Crystal record: Zr4TaC5 (I4/m)

Zr4TaC5 was modelled from Hf4TaC5 (I4/m) by replacing Hf by Zr.

Method
Our DFT code relaxed the cell in r2SCAN, with our DFT code's soft PAW datasets, plane waves to 500 eV, Gaussian smearing of 0.1 eV. A copy was also relaxed with PBEsol (our DFT code) and the machine-learned potential PET-OMat-S.

Computing times, on virtual CPUs of a shared Intel Xeon server
Method | k-points | One run
r2SCAN (our DFT code) | 9×9×9 | 93 s on 1 CPU
r2SCAN (GPAW) | 9×9×9 | not given
PBEsol (our DFT code) | 9×9×9 | 78 s on 1 CPU
MS0 (VASP) | 9×9×9 | not given
r2SCAN+SOC (our DFT code) | 9×9×9 | 1.9 min on 2 CPUs
HISS (our DFT code) | 9×9×9 | 90 s on 12 CPUs
HSE06 (our DFT code) | 9×9×9 | 80 s on 12 CPUs
PET-OMat-S | n/a | under 1 s on 1 CPU
One run is the wall time to compute the 10-atom cell from scratch, at fixed geometry with those k-points, plus any analysis of its bands, orbitals and charges, which differs between methods.

The formation energy's elemental references include diamond-cubic C. The density of states is a broadened average over interpolated bands, and can be 20% or more from the value at the Fermi level itself.

Properties
Property | r2SCAN | PBEsol | PET-OMat-S
Formation energy (eV/atom) | −1.029 | −0.912 | −0.891
Volume per atom (Å³) | 12.60 | 12.30 | 12.63
Bulk modulus (GPa) | n/a | n/a | 237
Density of states at E_F (states/eV per atom) | 0.18 | 0.21 | n/a
Highest phonon at Γ (cm⁻¹) | n/a | 620 | 597

It has no band gap in r2SCAN, and the states at the Fermi level are mainly C p and Zr d. It has none in HISS or HSE06 either.

Stability
At 0 K, PBEsol finds no imaginary vibration at the zone centre.

Structure
The crystal is tetragonal, I4/m (No. 87), with a = 7.359 Å, c = 4.655 Å. Its sites are C 2b (0, 0, 1/2), 8h (0.292, 0.098, 0); Zr 8h (0.200, 0.401, 0); Ta 2a (0, 0, 0).